Computed properties of NaZnP (P63/mmc)

NaZnP was derived from NaZnSb (P63mc) by replacing Sb by P.

Structure relaxed by PBEsol in the program VASP. Also run on that structure: G0W0@r2SCAN (VASP).

Computing times, on virtual CPUs of a shared Intel Xeon server
Method | k-points | One run
PBEsol (VASP) | 10×10×6 | not given
r2SCAN (GPAW) | 10×10×6 | 6.7 min on 4 CPUs
mTASK (VASP) | 10×10×6 | not given
SCAN0 (VASP) | 6×6×3 | not given
HSE06 (VASP) | 10×10×6 | not given
G0W0@r2SCAN (VASP) | 4×4×2 | not given
QSGW (VASP) | 3×3×1 | not given
One run is the wall time to compute the 6-atom cell from scratch, at fixed geometry with those k-points, plus any analysis of its bands, orbitals and charges, which differs between methods. HSE06 (VASP) takes its exact exchange from every second k-point along each axis.

The cell's proportions changed by 33% as it relaxed. The G0W0@r2SCAN gap is rough, as its basis and k-mesh aren't fully converged. The formation energy's elemental references include orthorhombic P. For the thermal conductivity, force constants were fitted to randomly displaced supercells, with k-meshes of their own, for the phonons' Boltzmann equation with three-phonon, four-phonon and isotope scattering. The crystal is perfect, ordered and at its 0 K volume, and conduction and scattering by electrons are left out. With PBEsol, half of about 90 measured crystals came within a fifth and nine in ten within a factor of 1.7, not counting the softest and most anharmonic, for which no value is given.

The crystal is hexagonal (P63/mmc). Its primitive cell in extended XYZ format, in Å:
6
Lattice="3.9952 0 0 -1.9976 3.4599 0 0 0 8.5444" pbc="T T T"
Na 0 0 8.436
Na 0 0 4.163
Zn 0 2.307 2.027
Zn 1.998 1.153 6.3
P 0 2.307 6.3
P 1.998 1.153 2.027

At 0 K, PBEsol finds no imaginary vibration at the zone centre.

Method | Band gap (eV) | Formation energy (eV/atom) | Volume per atom (Å³) | Mean lattice thermal conductivity at 300 K (W/(m K))
PBEsol | 1.11 | −0.407 | 19.68 | 4.22
G0W0@r2SCAN | 2.16 | n/a | n/a | n/a

In PBEsol the gap is direct; the valence edge is mainly P p and Zn p; the conduction edge is mainly P s and Zn s. QSGW tends to overestimate gaps. The self-consistent QSGW in the program VASP gives a band gap of 2.51 eV. SCAN0 typically makes a semiconductor's gap 0.7 eV too wide. The hybrid SCAN0 in the program VASP disagrees on the band gap, giving 2.93 eV.

A sample of this composition has been made, with a cell that fits P4/nmm (quoted by Charifi et al., 2014).